Relaxed structures: SnSiO4

Shear strain was applied to SnSiO4 between [010] and [100]. The strain is the decrease of the right angle between them, in hundredths of a radian. Indices refer to the conventional cell of the ordered crystal (Cmmm). On the tetragonal axes of the simpler crystal in which Si and Sn aren't told apart, [010] is of the type <110> and [100] is of the type <110>. Only the atoms relaxed in the strained cells.

SnSiO4 (Cmmm), +1.5% shear strain between [010] and [100], relaxed in PBEsol (VASP):
{"group": "P2/m", "cell": {"a": 4.461, "b": 2.956, "c": 4.529, "beta": 91.46}, "sites": [["O", "2m", 0.278, 0, 0.2832], ["O", "2n", 0.1801, 0.5, 0.8261], ["Si", "1a", 0, 0, 0], ["Sn", "1h", 0.5, 0.5, 0.5]]}

SnSiO4 (Cmmm), +3% shear strain between [010] and [100], relaxed in PBEsol (VASP):
{"group": "P2/m", "cell": {"a": 4.427, "b": 2.956, "c": 4.562, "beta": 91.46}, "sites": [["O", "2m", 0.2753, 0, 0.2857], ["O", "2n", 0.1832, 0.5, 0.829], ["Si", "1a", 0, 0, 0], ["Sn", "1h", 0.5, 0.5, 0.5]]}

SnSiO4 (Cmmm), +4.5% shear strain between [010] and [100], relaxed in PBEsol (VASP):
{"group": "P2/m", "cell": {"a": 4.394, "b": 2.956, "c": 4.596, "beta": 91.46}, "sites": [["O", "2m", 0.2729, 0, 0.2879], ["O", "2n", 0.1861, 0.5, 0.8317], ["Si", "1a", 0, 0, 0], ["Sn", "1h", 0.5, 0.5, 0.5]]}
